Computed properties of Ge5Si7 (Cm)

The starting structure is that of Si (P6_3/mmc), with 5/12 of the Si replaced by Ge in one ordered arrangement.

Method
PBEsol: plane-wave DFT (our DFT code), gave the structure
PET-MAD-S 1.6: machine-learned potential, relaxed for itself
r2SCAN: meta-GGA DFT (our DFT code), at the PBEsol geometry
RPBE: plane-wave DFT (VASP), at the PBEsol geometry

Computing times, on virtual CPUs of a shared Intel Xeon (Granite Rapids) server
Method | k-points | One run
PBEsol (our DFT code) | 7×4×7 | 2.3 min on 2 CPUs
RPBE (VASP) | 7×4×7 | not given
r2SCAN (our DFT code) | 7×4×7 | 5.2 min on 1 CPU
PET-MAD-S 1.6 | n/a | under 1 s on 1 CPU
One run is the wall time to compute the 12-atom cell from scratch, at fixed geometry with those k-points, plus any analysis of its bands, orbitals and charges, which differs between methods.

Structure
The crystal is monoclinic (Cm). Its primitive cell in fractional coordinates:
a, b, c = 3.892, 6.424, 10.281 Å; α, β, γ = 89.99°, 100.91°, 90°
Si 0.8891 0.934 0.7782
Si 0.889 0.565 0.778
Si 0.4435 0.0569 0.887
Si 0.2236 0.9409 0.4472
Si 0.7787 0.0571 0.5575
Si 0.5542 0.9412 0.1083
Si 0.111 0.4404 0.222
Ge 0.4431 0.4331 0.8861
Ge 0.7791 0.4323 0.5582
Ge 0.2216 0.5664 0.4431
Ge 0.5562 0.5666 0.1123
Ge 0.111 0.0662 0.2221

Stability
At 0 K, PET-MAD-S 1.6 finds no imaginary vibration in a supercell of 48 atoms. In PBEsol it is unstable against its elements.

Properties
Band gap (eV): PBEsol gives 0.27, r2SCAN gives 0.56, RPBE gives 0.41
Formation energy (eV/atom): PBEsol gives 0.024, PET-MAD-S 1.6 gives 0.020
Volume per atom (Å³): PBEsol gives 21.03, PET-MAD-S 1.6 gives 21.18
Bulk modulus (GPa): PET-MAD-S 1.6 gives 80
Harmonic-mean hole mass (m_e): r2SCAN gives 0.19, RPBE gives 0.18

The tight-binding model GFN1-xTB disagrees on the volume per atom, giving 22.94 Å³.